Hexagonal Fe12SnPbBi2 from first principles

This crystal was derived from Fe6SnBi (P-6m2; itself made from Fe3Sn by substitution) by replacing 50% of the Sn by Pb in an ordered pattern.

How was it computed?
The geometry is from PBEsol (VASP, 450 eV cutoff) under symmetry constraints. Single-point runs followed with r2SCAN (VASP). Values from the machine-learned potential PET-OMat-S follow a separate relaxation.

Computing times, on virtual CPUs of a shared server
Method | k-points | One run
PBEsol (VASP) | 7×7×4 | 2.7 min on 8 CPUs
r2SCAN (VASP) | 7×7×4 | 3.3 min on 16 CPUs
PET-OMat-S | n/a | under 1 s on 1 CPU
One run is the wall time to compute the 16-atom cell from scratch, at fixed geometry with those k-points, plus any analysis of its bands, orbitals and charges, which differs between methods.

The spins were started parallel, and another order may lie lower.

Where are the atoms?
The crystal is hexagonal (P-6m2). Its primitive cell in extended XYZ format, in Å:
16
Lattice="5.581 0 0 -2.7905 4.8333 0 0 0 8.4885" pbc="T T T"
Fe 0 1.405 8.468
Fe 0 1.405 4.265
Fe 1.574 4.131 8.468
Fe 1.574 4.131 4.265
Fe -1.574 4.131 8.468
Fe -1.574 4.131 4.265
Fe 2.79 3.452 2.122
Fe 2.79 3.438 6.366
Fe 1.197 0.691 2.122
Fe 1.208 0.697 6.366
Fe 4.384 0.691 2.122
Fe 4.373 0.697 6.366
Pb 0 3.222 2.122
Sn 0 3.222 6.366
Bi 2.79 1.611 0.008
Bi 2.79 1.611 4.237

What does the calculation predict?
Formation energy (eV/atom): PBEsol gives 0.228, PET-OMat-S gives 0.257
Spin moment per atom (μB): PBEsol gives 1.82, r2SCAN gives 1.98
Volume per atom (Å³): PBEsol gives 14.31, PET-OMat-S gives 15.09
Bulk modulus (GPa): PET-OMat-S gives 82

It has no band gap in PBEsol, and the states at the Fermi level are mainly Fe d.

What is known of its stability?
At 0 K, PET-OMat-S finds no imaginary vibration in a supercell of 64 atoms. In PBEsol it is unstable against its elements.